Monoclinic Hf2Zr2Se7Te from first principles

The starting structure is that of HfSe2 (P-3m1), with 1/8 of the Se replaced by Te and 1/2 of the Hf replaced by Zr in one ordered arrangement.

How was it computed?
r2SCAN+D3(BJ): meta-GGA DFT (our DFT code), gave the structure
HSE06+D3(BJ): hybrid DFT (our DFT code), at the r2SCAN+D3(BJ) geometry
rVV10: plane-wave DFT (our DFT code), relaxed for itself
r2SCAN+SOC: meta-GGA DFT (our DFT code), at the r2SCAN+D3(BJ) geometry

Computing times, on virtual CPUs of a shared AMD EPYC server
Method | k-points | One run
r2SCAN+D3(BJ) (our DFT code) | 9×5×9 | 2.8 min on 4 CPUs
r2SCAN+D3(BJ) (VASP) | 9×5×9 | not given
rVV10 (our DFT code) | 9×5×9 | 4 min on 2 CPUs
MGGAC (VASP) | 9×5×9 | not given
r2SCAN+SOC (our DFT code) | 9×5×9 | 3.9 min on 12 CPUs
HSE06+D3(BJ) (our DFT code) | 5×3×5 | 2 min on 6 CPUs
HSE12s (our DFT code) | 5×3×5 | 97 s on 6 CPUs
One run is the wall time to compute the 12-atom cell from scratch, at fixed geometry with those k-points, plus any analysis of its bands, orbitals and charges, which differs between methods.

The density of states is a broadened average over interpolated bands, and can be 20% or more from the value at the Fermi level itself.

What does the calculation predict?
Property | Method and value
Band gap (eV) | r2SCAN+D3(BJ) gives 0.10, HSE06+D3(BJ) gives 0.36, rVV10 gives 0.00, r2SCAN+SOC gives 0.00
Formation energy (eV/atom) | r2SCAN+D3(BJ) gives −1.493, rVV10 gives −1.231
Volume per atom (Å³) | r2SCAN+D3(BJ) gives 26.16, rVV10 gives 26.67
Density of states within 0.4 eV of E_F (states/eV per atom) | rVV10 gives 0.18, r2SCAN+SOC gives 0.13

The r2SCAN+D3(BJ) gap is so narrow that the bands may be crossed or inverted.

Where are the atoms?
The crystal is monoclinic (Cm). Its primitive cell in fractional coordinates:
a, b, c = 3.791, 6.571, 13.16 Å; α, β, γ = 104.46°, 98.28°, 90°
Se 0.0593 0.7225 0.1186
Se 0.192 0.5278 0.384
Se 0.5601 0.2308 0.1202
Se 0.4366 0.7682 0.8732
Se 0.8158 0.4846 0.6315
Se 0.9365 0.2716 0.873
Se 0.3142 0.979 0.6285
Zr 0.9985 0.9989 0.9969
Zr 0.255 0.258 0.51
Te 0.6806 0.012 0.3613
Hf 0.4977 0.4978 0.9954
Hf 0.7537 0.7486 0.5074